Relaxed structures: Ti6PdIn

In Ti6PdIn, one Pd atom in 4 was replaced by Co, Pt or Au. All runs used one cell of 32 atoms, in which the atoms and the lattice relaxed.

Ti6PdIn (Pm-3), relaxed in PBEsol (VASP):
{"group": "Pm-3", "cell": {"a": 5.078}, "sites": [["In", "1b", 0.5, 0.5, 0.5], ["Pd", "1a", 0, 0, 0], ["Ti", "6g", 0, 0.2422, 0.5]]}

Ti6PdIn (Pm-3), relaxed in rVV10 (our DFT code):
{"group": "Pm-3", "cell": {"a": 5.167}, "sites": [["In", "1b", 0.5, 0.5, 0.5], ["Pd", "1a", 0, 0, 0], ["Ti", "6g", 0, 0.2434, 0.5]]}

Ti6PdIn (Pm-3), relaxed in r2SCAN+rVV10 (our DFT code):
{"group": "Pm-3", "cell": {"a": 5.117}, "sites": [["In", "1b", 0.5, 0.5, 0.5], ["Pd", "1a", 0, 0, 0], ["Ti", "6g", 0, 0.2415, 0.5]]}

Ti6PdIn (Pm-3), relaxed in HSE06 (our DFT code):
{"group": "Pm-3", "cell": {"a": 5.126}, "sites": [["In", "1b", 0.5, 0.5, 0.5], ["Pd", "1a", 0, 0, 0], ["Ti", "6g", 0, 0.2413, 0.5]]}

Co substituting for Pd in Ti6PdIn (Pm-3), 1 in 4, relaxed in r2SCAN (our DFT code):
{"group": "Im-3", "cell": {"a": 10.233}, "sites": [["Co", "2a", 0, 0, 0], ["In", "8c", 0.25, 0.25, 0.25], ["Pd", "6b", 0, 0, 0.5], ["Ti", "24g", 0, 0.1202, 0.2438], ["Ti", "24g", 0, 0.3805, 0.2494]]}

Co substituting for Pd in Ti6PdIn (Pm-3), 1 in 4, relaxed in PBEsol (VASP):
{"group": "Im-3", "cell": {"a": 10.125}, "sites": [["Co", "2a", 0, 0, 0], ["In", "8c", 0.25, 0.25, 0.25], ["Pd", "6b", 0, 0, 0.5], ["Ti", "24g", 0, 0.1205, 0.2438], ["Ti", "24g", 0, 0.38, 0.2496]]}

Co substituting for Pd in Ti6PdIn (Pm-3), 1 in 4, relaxed in rVV10 (our DFT code):
{"group": "Im-3", "cell": {"a": 10.302}, "sites": [["Co", "2a", 0, 0, 0], ["In", "8c", 0.25, 0.25, 0.25], ["Pd", "6b", 0, 0, 0.5], ["Ti", "24g", 0, 0.1211, 0.2433], ["Ti", "24g", 0, 0.3793, 0.2496]]}

Co substituting for Pd in Ti6PdIn (Pm-3), 1 in 4, relaxed in r2SCAN+rVV10 (our DFT code):
{"group": "Im-3", "cell": {"a": 10.2}, "sites": [["Co", "2a", 0, 0, 0], ["In", "8c", 0.25, 0.25, 0.25], ["Pd", "6b", 0, 0, 0.5], ["Ti", "24g", 0, 0.1202, 0.2439], ["Ti", "24g", 0, 0.3805, 0.2494]]}

Co substituting for Pd in Ti6PdIn (Pm-3), 1 in 4, relaxed in HSE06 (our DFT code):
{"group": "Im-3", "cell": {"a": 10.215}, "sites": [["Co", "2a", 0, 0, 0], ["In", "8c", 0.25, 0.25, 0.25], ["Pd", "6b", 0, 0, 0.5], ["Ti", "24g", 0, 0.1206, 0.2435], ["Ti", "24g", 0, 0.3811, 0.2487]]}

Pt substituting for Pd in Ti6PdIn (Pm-3), 1 in 4, relaxed in r2SCAN (our DFT code):
{"group": "Im-3", "cell": {"a": 10.261}, "sites": [["In", "8c", 0.25, 0.25, 0.25], ["Pd", "6b", 0, 0, 0.5], ["Pt", "2a", 0, 0, 0], ["Ti", "24g", 0, 0.1211, 0.2482], ["Ti", "24g", 0, 0.3799, 0.2495]]}

Pt substituting for Pd in Ti6PdIn (Pm-3), 1 in 4, relaxed in PBEsol (VASP):
{"group": "Im-3", "cell": {"a": 10.153}, "sites": [["In", "8c", 0.25, 0.25, 0.25], ["Pd", "6b", 0, 0, 0.5], ["Pt", "2a", 0, 0, 0], ["Ti", "24g", 0, 0.1214, 0.2481], ["Ti", "24g", 0, 0.3796, 0.2495]]}

Pt substituting for Pd in Ti6PdIn (Pm-3), 1 in 4, relaxed in rVV10 (our DFT code):
{"group": "Im-3", "cell": {"a": 10.33}, "sites": [["In", "8c", 0.25, 0.25, 0.25], ["Pd", "6b", 0, 0, 0.5], ["Pt", "2a", 0, 0, 0], ["Ti", "24g", 0, 0.1219, 0.2482], ["Ti", "24g", 0, 0.3789, 0.2496]]}

Pt substituting for Pd in Ti6PdIn (Pm-3), 1 in 4, relaxed in r2SCAN+rVV10 (our DFT code):
{"group": "Im-3", "cell": {"a": 10.228}, "sites": [["In", "8c", 0.25, 0.25, 0.25], ["Pd", "6b", 0, 0, 0.5], ["Pt", "2a", 0, 0, 0], ["Ti", "24g", 0, 0.121, 0.2482], ["Ti", "24g", 0, 0.3799, 0.2495]]}

Pt substituting for Pd in Ti6PdIn (Pm-3), 1 in 4, relaxed in HSE06 (our DFT code):
{"group": "Im-3", "cell": {"a": 10.246}, "sites": [["In", "8c", 0.25, 0.25, 0.25], ["Pd", "6b", 0, 0, 0.5], ["Pt", "2a", 0, 0, 0], ["Ti", "24g", 0, 0.1209, 0.2482], ["Ti", "24g", 0, 0.38, 0.2495]]}

Au substituting for Pd in Ti6PdIn (Pm-3), 1 in 4, relaxed in r2SCAN (our DFT code):
{"group": "Im-3", "cell": {"a": 10.277}, "sites": [["Au", "2a", 0, 0, 0], ["In", "8c", 0.25, 0.25, 0.25], ["Pd", "6b", 0, 0, 0.5], ["Ti", "24g", 0, 0.1208, 0.2521], ["Ti", "24g", 0, 0.3787, 0.2501]]}

Au substituting for Pd in Ti6PdIn (Pm-3), 1 in 4, relaxed in PBEsol (VASP):
{"group": "Im-3", "cell": {"a": 10.168}, "sites": [["Au", "2a", 0, 0, 0], ["In", "8c", 0.25, 0.25, 0.25], ["Pd", "6b", 0, 0, 0.5], ["Ti", "24g", 0, 0.1212, 0.2521], ["Ti", "24g", 0, 0.3785, 0.25]]}

Au substituting for Pd in Ti6PdIn (Pm-3), 1 in 4, relaxed in rVV10 (our DFT code):
{"group": "Im-3", "cell": {"a": 10.347}, "sites": [["Au", "2a", 0, 0, 0], ["In", "8c", 0.25, 0.25, 0.25], ["Pd", "6b", 0, 0, 0.5], ["Ti", "24g", 0, 0.1217, 0.2523], ["Ti", "24g", 0, 0.378, 0.25]]}

Au substituting for Pd in Ti6PdIn (Pm-3), 1 in 4, relaxed in r2SCAN+rVV10 (our DFT code):
{"group": "Im-3", "cell": {"a": 10.244}, "sites": [["Au", "2a", 0, 0, 0], ["In", "8c", 0.25, 0.25, 0.25], ["Pd", "6b", 0, 0, 0.5], ["Ti", "24g", 0, 0.1208, 0.2521], ["Ti", "24g", 0, 0.3787, 0.2501]]}

Au substituting for Pd in Ti6PdIn (Pm-3), 1 in 4, relaxed in HSE06 (our DFT code):
{"group": "Im-3", "cell": {"a": 10.265}, "sites": [["Au", "2a", 0, 0, 0], ["In", "8c", 0.25, 0.25, 0.25], ["Pd", "6b", 0, 0, 0.5], ["Ti", "24g", 0, 0.1209, 0.2521], ["Ti", "24g", 0, 0.3789, 0.2501]]}
